Relaxed structures: SnP3

One point defect at a time was put into SnP3: P vacancy; Sn-on-P antisite; P interstitial. The perfect cell has 32 atoms. Its lattice was held, and the atoms relaxed.

A neutral P vacancy in SnP3 (R-3m), 32-atom cell, relaxed in PBE:
31
Lattice="-3.5904 -8.6143 0 -3.5904 4.3071 -7.4602 3.5904 -4.3071 -7.4602" pbc="T T T"
P -4.082 -7.675 -13.206
P 0.61 -0.999 -13.191
Sn -2.796 -6.423 -11.2
P 0.607 -4.52 -11.164
Sn -0.773 -2.147 -11.202
P -4.291 -4.232 -11.139
P 0.544 -7.466 -9.507
P -0.497 -5.486 -9.487
P -4.291 -1.158 -9.365
P -4.04 -7.632 -9.15
P 0.607 -0.993 -9.128
Sn -4.221 -3.935 -8.104
P 0.499 -10.965 -7.462
P -3.052 -6.564 -7.488
P -0.497 -1.963 -7.452
Sn -2.796 -0.01 -7.498
Sn -0.842 -8.585 -7.443
Sn 0.819 -4.352 -7.383
P -4.082 2.353 -7.417
P -4.116 -7.587 -5.817
P 0.544 -0.955 -5.748
P -3.052 -3.155 -5.519
P -4.04 -1.182 -5.426
P -0.559 -5.547 -5.312
P 0.435 -7.54 -5.241
P -4.116 -4.09 -3.798
Sn -2.814 -6.467 -3.719
Sn -0.842 -2.183 -3.747
P 0.435 -4.613 -3.55
P -4.184 -7.642 -1.683
P 0.499 -0.976 -1.695

A neutral Sn-on-P antisite in SnP3 (R-3m), 32-atom cell, relaxed in PBE:
32
Lattice="-3.5904 -8.6143 0 -3.5904 4.3071 -7.4602 3.5904 -4.3071 -7.4602" pbc="T T T"
P 0.53 -0.96 -13.257
P -4.146 -7.631 -13.224
P -4.188 -4.214 -11.337
Sn -2.784 -6.467 -11.226
P 0.548 -4.511 -11.224
Sn -0.762 -2.14 -11.214
P 0.543 -7.443 -9.482
P -0.519 -5.458 -9.503
P -4.188 -0.996 -9.48
Sn -2.845 -3.207 -9.365
P -4.131 -7.611 -9.158
P 0.548 -0.946 -9.165
P 0.509 -10.949 -7.454
Sn -0.821 -8.596 -7.477
Sn 0.825 -4.305 -7.464
P -0.519 -1.962 -7.485
Sn -2.784 0.034 -7.472
P -4.146 2.346 -7.464
P -3.09 -6.664 -7.416
Sn -4.448 -4.379 -7.336
P 0.543 -0.988 -5.755
P -4.122 -7.66 -5.726
P 0.517 -7.455 -5.464
P -0.536 -5.475 -5.438
P -3.09 -3.167 -5.397
P -4.131 -1.184 -5.448
Sn -0.821 -2.148 -3.754
Sn -2.719 -6.475 -3.706
P 0.517 -4.462 -3.736
P -4.122 -4.132 -3.69
P -4.125 -7.631 -1.703
P 0.509 -0.991 -1.705

A neutral P interstitial in SnP3 (R-3m), 32-atom cell, relaxed in PBE:
33
Lattice="-3.5904 -8.6143 0 -3.5904 4.3071 -7.4602 3.5904 -4.3071 -7.4602" pbc="T T T"
P -4.105 -7.598 -13.159
P 0.54 -0.956 -13.13
P 0.731 -4.398 -11.316
P -4.257 -4.067 -11.227
Sn -2.771 -6.398 -11.08
Sn -0.916 -2.17 -11.146
P 0.731 -7.602 -9.466
P -3.202 -3.094 -9.494
P -4.285 -1.059 -9.521
P 0.153 -5.445 -9.429
P 0.452 -1.001 -9.158
P -4.257 -7.69 -9.135
P -1.886 -5.157 -8.931
Sn -0.916 -8.568 -7.452
P -0.555 -2.022 -7.453
Sn -2.823 -0.014 -7.48
P 0.54 -10.894 -7.393
P -3.202 -6.676 -7.426
Sn -4.514 -4.263 -7.382
P -4.078 2.369 -7.397
Sn 1.016 -4.204 -7.28
P 0.477 -0.977 -5.756
P -4.285 -7.717 -5.677
P -0.555 -5.444 -5.477
P 0.452 -7.432 -5.445
P -3.09 -3.113 -5.391
P -4.148 -1.146 -5.348
Sn -2.823 -6.472 -3.751
P 0.477 -4.497 -3.724
P -4.148 -4.059 -3.666
Sn -0.788 -2.149 -3.722
P 0.552 -0.958 -1.657
P -4.078 -7.591 -1.646
